Relaxed structures: La3IrPt2

In La3IrPt2, one Pt atom in 12 (site 1 of 2) was replaced by Fe, Ni or Zn. All runs used one cell of 36 atoms, in which the atoms and the lattice relaxed.

La3IrPt2 (C2/m), relaxed in HSE06:
{"group": "C2/m", "cell": {"a": 13.898, "b": 4.593, "c": 9.807, "beta": 90.62}, "sites": [["Ir", "2a", 0, 0, 0], ["Ir", "2d", 0, 0.5, 0.5], ["La", "4i", 0.0284, 0, 0.3088], ["La", "4i", 0.1337, 0.5, 0.029], ["La", "4i", 0.1883, 0.5, 0.6375], ["Pt", "4i", 0.1659, 0, 0.8337], ["Pt", "4i", 0.1688, 0.5, 0.3339]]}

Fe substituting for Pt (site 1 of 2) in La3IrPt2 (C2/m), 1 in 12, spin-polarized, relaxed in r2SCAN:
36
Lattice="6.9222 6.9165 0.0697 -6.9222 6.9165 -0.0697 -0.1063 0 9.8192" pbc="T T T"
Ir 0.002 4.617 0.006
Ir 0.002 9.216 0.006
La 1.918 2.378 0.31
La 1.887 6.916 0.303
La 1.918 11.454 0.31
Pt -2.295 4.593 1.641
Pt 4.667 6.916 1.63
Pt -2.295 9.24 1.641
La -6.52 6.916 2.887
La 0.349 4.629 3.058
La 0.349 9.204 3.058
Pt -4.625 4.601 3.237
Pt -4.625 9.232 3.237
Pt 2.312 6.916 3.297
La 4.285 4.624 3.578
La -2.692 6.916 3.625
La 4.285 9.209 3.578
Ir -0.076 2.331 4.88
Ir -0.097 6.916 4.943
Ir -0.076 11.502 4.88
La -4.452 4.544 6.22
La -4.452 9.289 6.22
La 2.535 6.916 6.276
Pt 4.514 4.609 6.574
Pt 4.514 9.224 6.574
Pt -2.605 6.916 6.654
La -0.544 4.67 6.811
La 6.46 6.916 6.754
La -0.544 9.163 6.811
Pt 2.207 4.657 8.207
Fe -4.744 6.916 8.153
Pt 2.207 9.176 8.207
La -1.883 2.281 9.481
La -1.883 11.552 9.481
Ir -6.828 6.916 9.616
La -1.959 6.916 9.62

Fe substituting for Pt (site 1 of 2) in La3IrPt2 (C2/m), 1 in 12, spin-polarized, relaxed in PBEsol:
36
Lattice="6.8224 6.8467 0.0904 -6.8224 6.8467 -0.0904 -0.074 0 9.682" pbc="T T T"
Ir 0.002 4.566 0.002
Ir 0.002 9.127 0.002
La 1.9 2.316 0.287
La 1.853 6.847 0.303
La 1.9 11.378 0.287
Pt -2.261 4.551 1.61
Pt 4.6 6.847 1.621
Pt -2.261 9.143 1.61
La -6.428 6.847 2.839
La 0.357 4.575 2.999
La 0.357 9.118 2.999
Pt -4.552 4.56 3.178
Pt -4.552 9.134 3.178
Pt 2.283 6.847 3.257
La 4.221 4.572 3.546
La 4.221 9.121 3.546
La -2.644 6.847 3.567
Ir -0.058 2.305 4.812
Ir -0.058 11.388 4.812
Ir -0.072 6.847 4.87
La -4.36 4.526 6.143
La -4.36 9.167 6.143
La 2.537 6.847 6.199
Pt 4.476 4.562 6.499
Pt 4.476 9.131 6.499
Pt -2.537 6.847 6.555
La -0.505 4.619 6.714
La 6.418 6.847 6.71
La -0.505 9.074 6.714
Fe -4.655 6.847 8.022
Pt 2.205 4.605 8.101
Pt 2.205 9.089 8.101
La -1.841 2.267 9.346
La -1.841 11.427 9.346
Ir -6.713 6.847 9.465
La -1.928 6.847 9.463

Fe substituting for Pt (site 1 of 2) in La3IrPt2 (C2/m), 1 in 12, spin-polarized, relaxed in HSE06 (doubtful):
36
Lattice="6.9258 6.9099 0.0854 -6.9258 6.9099 -0.0854 -0.0844 0 9.8533" pbc="T T T"
Ir 0.012 4.619 0.016
Ir 0.012 9.201 0.016
La 1.921 6.91 0.312
La 1.882 2.41 0.365
La 1.882 11.409 0.365
Pt -2.288 4.587 1.642
Pt 4.699 6.91 1.637
Pt -2.288 9.233 1.642
La -6.5 6.91 2.903
La 0.349 4.647 3.093
La 0.349 9.173 3.093
Pt -4.619 4.581 3.233
Pt 2.307 2.329 3.318
Pt 2.333 6.91 3.312
La 4.322 4.629 3.575
La -2.695 6.91 3.634
La 4.322 9.19 3.575
Ir -0.066 2.335 4.896
Ir -0.066 11.485 4.896
Ir -0.095 6.91 4.968
La -4.439 4.494 6.184
La -4.439 9.326 6.184
La 2.533 6.91 6.301
Pt 4.53 4.609 6.598
Pt 4.53 9.211 6.598
Pt -2.604 6.91 6.665
La -0.543 4.674 6.839
La 6.441 6.91 6.763
La -0.543 9.146 6.839
Pt 2.223 4.655 8.237
Fe -4.732 6.91 8.18
Pt 2.223 9.165 8.237
La -1.86 2.285 9.492
La -1.86 11.535 9.492
Ir -6.841 6.91 9.657
La -1.869 6.91 9.676

Ni substituting for Pt (site 1 of 2) in La3IrPt2 (C2/m), 1 in 12, relaxed in r2SCAN:
36
Lattice="6.9262 6.8939 0.0518 -6.9262 6.8939 -0.0518 -0.1313 0 9.7913" pbc="T T T"
La 1.891 2.295 0.275
La 1.859 6.894 0.296
La 1.891 11.492 0.275
Pt -2.317 4.592 1.62
Pt 4.631 6.894 1.64
Pt -2.317 9.196 1.62
La -6.564 6.894 2.934
La 0.35 4.595 3.025
La 0.35 9.193 3.025
Pt -4.636 4.6 3.239
Pt -4.636 9.188 3.239
Pt 2.295 6.894 3.287
La 4.261 4.595 3.577
La -2.68 6.894 3.581
La 4.261 9.193 3.577
Ir -0.073 2.305 4.888
Ir -0.085 6.894 4.911
Ir -0.073 11.483 4.888
La -4.432 4.59 6.235
La -4.432 9.197 6.235
La 2.541 6.894 6.262
Pt 4.505 4.592 6.555
Pt -2.547 6.894 6.592
Pt 4.505 9.196 6.555
La -0.518 4.629 6.776
La 6.475 6.894 6.79
La -0.518 9.158 6.776
Ni -4.752 6.894 8.12
Pt 2.189 4.608 8.183
Pt 2.189 9.18 8.183
La -1.948 2.282 9.481
La -2.009 6.894 9.53
La -1.948 11.506 9.481
Ir -6.932 6.894 9.651
Ir -0.133 4.593 9.789
Ir -0.133 9.195 9.789

Ni substituting for Pt (site 1 of 2) in La3IrPt2 (C2/m), 1 in 12, relaxed in PBEsol:
36
Lattice="6.8308 6.8294 0.0705 -6.8308 6.8294 -0.0705 -0.1022 0 9.6699" pbc="T T T"
La 1.864 2.267 0.275
La 1.834 6.829 0.296
La 1.864 11.392 0.275
Pt -2.286 4.55 1.59
Pt 4.565 6.829 1.634
Pt -2.286 9.108 1.59
La -6.473 6.829 2.886
La 0.348 4.551 2.984
La 0.348 9.108 2.984
Pt -4.568 4.557 3.185
Pt -4.568 9.102 3.185
Pt 2.266 6.829 3.252
La 4.202 4.551 3.545
La -2.64 6.829 3.516
La 4.202 9.107 3.545
Ir -0.056 2.281 4.831
Ir -0.056 11.378 4.831
Ir -0.071 6.829 4.85
La -4.337 4.555 6.148
La -4.337 9.103 6.148
La 2.531 6.829 6.194
Pt 4.467 4.55 6.487
Pt -2.466 6.829 6.488
Pt 4.467 9.109 6.487
La -0.478 4.577 6.693
La 6.412 6.829 6.738
La -0.478 9.082 6.693
Ni -4.655 6.829 8.007
Pt 2.187 4.561 8.088
Pt 2.187 9.098 8.088
La -1.906 2.265 9.361
La -1.962 6.829 9.397
La -1.906 11.394 9.361
Ir -6.83 6.829 9.527
Ir -0.104 4.549 9.667
Ir -0.104 9.109 9.667

Ni substituting for Pt (site 1 of 2) in La3IrPt2 (C2/m), 1 in 12, relaxed in HSE06:
36
Lattice="6.9279 6.8861 0.0505 -6.9279 6.8861 -0.0505 -0.1331 0 9.7859" pbc="T T T"
La 1.873 2.284 0.277
La 1.852 6.886 0.293
La 1.873 11.488 0.277
Pt -2.319 4.59 1.617
Pt 4.626 6.886 1.647
Pt -2.319 9.182 1.617
La 0.355 4.588 3.023
La -6.566 6.886 2.952
La 0.355 9.184 3.023
Pt -4.634 4.594 3.236
Pt -4.634 9.178 3.236
Pt 2.298 6.886 3.282
La 4.272 4.587 3.578
La -2.667 6.886 3.565
La 4.272 9.185 3.578
Ir -0.07 2.299 4.891
Ir -0.077 6.886 4.902
Ir -0.07 11.473 4.891
La -4.432 4.594 6.228
La -4.432 9.178 6.228
La 2.53 6.886 6.258
Pt 4.502 4.587 6.552
Pt -2.521 6.886 6.568
Pt 4.502 9.185 6.552
La -0.511 4.614 6.767
La 6.463 6.886 6.799
La -0.511 9.158 6.767
Ni -4.756 6.886 8.114
Pt 2.187 4.595 8.175
Pt 2.187 9.177 8.175
La -1.958 2.287 9.479
La -2 6.886 9.512
La -1.958 11.485 9.479
Ir -6.971 6.886 9.67
Ir -0.133 4.588 9.783
Ir -0.133 9.184 9.783

Zn substituting for Pt (site 1 of 2) in La3IrPt2 (C2/m), 1 in 12, relaxed in r2SCAN:
36
Lattice="6.9393 6.9136 0.0611 -6.9393 6.9136 -0.0611 -0.119 0 9.8508" pbc="T T T"
Ir 0.01 4.62 0.014
Ir 0.01 9.207 0.014
La 1.928 6.914 0.311
La 1.863 2.417 0.365
La 1.863 11.41 0.365
Pt -2.306 4.594 1.639
Pt 4.705 6.914 1.618
Pt -2.306 9.233 1.639
La -6.538 6.914 2.935
La 0.34 4.651 3.088
La 0.34 9.176 3.088
Pt -4.64 4.587 3.246
Pt -4.64 9.24 3.246
Pt 2.323 6.914 3.306
La 4.306 4.635 3.565
La -2.707 6.914 3.609
La 4.306 9.193 3.565
Ir -0.073 2.324 4.905
Ir -0.073 11.503 4.905
Ir -0.128 6.914 4.974
La -4.433 4.498 6.186
La -4.433 9.33 6.186
La 2.514 6.914 6.291
Pt 4.516 4.614 6.584
Pt 4.516 9.213 6.584
Pt -2.604 6.914 6.65
La -0.545 4.653 6.829
La 6.409 6.914 6.773
La -0.545 9.174 6.829
Pt 2.198 4.645 8.228
Zn -4.746 6.914 8.207
Pt 2.198 9.182 8.228
La -1.923 2.295 9.509
La -1.923 11.532 9.509
La -1.886 6.914 9.648
Ir -6.915 6.914 9.69

Zn substituting for Pt (site 1 of 2) in La3IrPt2 (C2/m), 1 in 12, relaxed in PBEsol:
36
Lattice="6.8442 6.8513 0.0815 -6.8442 6.8513 -0.0815 -0.0873 0 9.7245" pbc="T T T"
Ir 0.008 4.577 0.011
Ir 0.008 9.126 0.011
La 1.898 6.851 0.313
La 1.84 2.381 0.361
La 1.84 11.321 0.361
Pt -2.278 4.555 1.605
Pt 4.629 6.851 1.622
Pt -2.278 9.147 1.605
La -6.454 6.851 2.886
La 0.339 4.604 3.04
La 0.339 9.098 3.04
Pt -4.573 4.55 3.191
Pt -4.573 9.153 3.191
Pt 2.288 6.851 3.273
La 4.241 4.591 3.537
La -2.662 6.851 3.538
La 4.241 9.112 3.537
Ir -0.055 2.299 4.845
Ir -0.055 11.403 4.845
Ir -0.106 6.851 4.905
La -4.333 4.47 6.098
La -4.333 9.233 6.098
La 2.509 6.851 6.221
Pt 4.48 4.572 6.517
Pt -2.509 6.851 6.538
Pt 4.48 9.13 6.517
La -0.496 4.599 6.739
La 6.35 6.851 6.724
La -0.496 9.104 6.739
Pt 2.199 4.597 8.131
Zn -4.647 6.851 8.083
Pt 2.199 9.106 8.131
La -1.881 2.276 9.39
La -1.881 11.426 9.39
La -1.837 6.851 9.501
Ir -6.81 6.851 9.558

Zn substituting for Pt (site 1 of 2) in La3IrPt2 (C2/m), 1 in 12, relaxed in HSE06:
36
Lattice="6.9361 6.9138 0.0685 -6.9361 6.9138 -0.0685 -0.1084 0 9.8512" pbc="T T T"
Ir 0.013 4.624 0.018
Ir 0.013 9.203 0.018
La 1.93 6.914 0.315
La 1.849 2.429 0.38
La 1.849 11.398 0.38
Pt -2.302 4.595 1.638
Pt 4.704 6.914 1.626
Pt -2.302 9.233 1.638
La -6.526 6.914 2.927
La 0.342 4.656 3.097
La 0.342 9.171 3.097
Pt -4.634 4.584 3.238
Pt 2.302 2.33 3.307
Pt 2.328 6.914 3.311
La 4.322 4.636 3.565
La -2.699 6.914 3.601
La 4.322 9.192 3.565
Ir -0.068 2.326 4.904
Ir -0.068 11.502 4.904
Ir -0.123 6.914 4.975
La -4.43 4.488 6.169
La -4.43 9.339 6.169
La 2.507 6.914 6.298
Pt 4.519 4.615 6.588
Pt -2.593 6.914 6.642
Pt 4.519 9.213 6.588
La -0.541 4.651 6.828
La 6.402 6.914 6.77
La -0.541 9.177 6.828
Pt 2.205 4.645 8.229
Zn -4.737 6.914 8.205
Pt 2.205 9.182 8.229
La -1.907 2.297 9.504
La -1.907 11.53 9.504
La -1.854 6.914 9.648
Ir -6.909 6.914 9.689
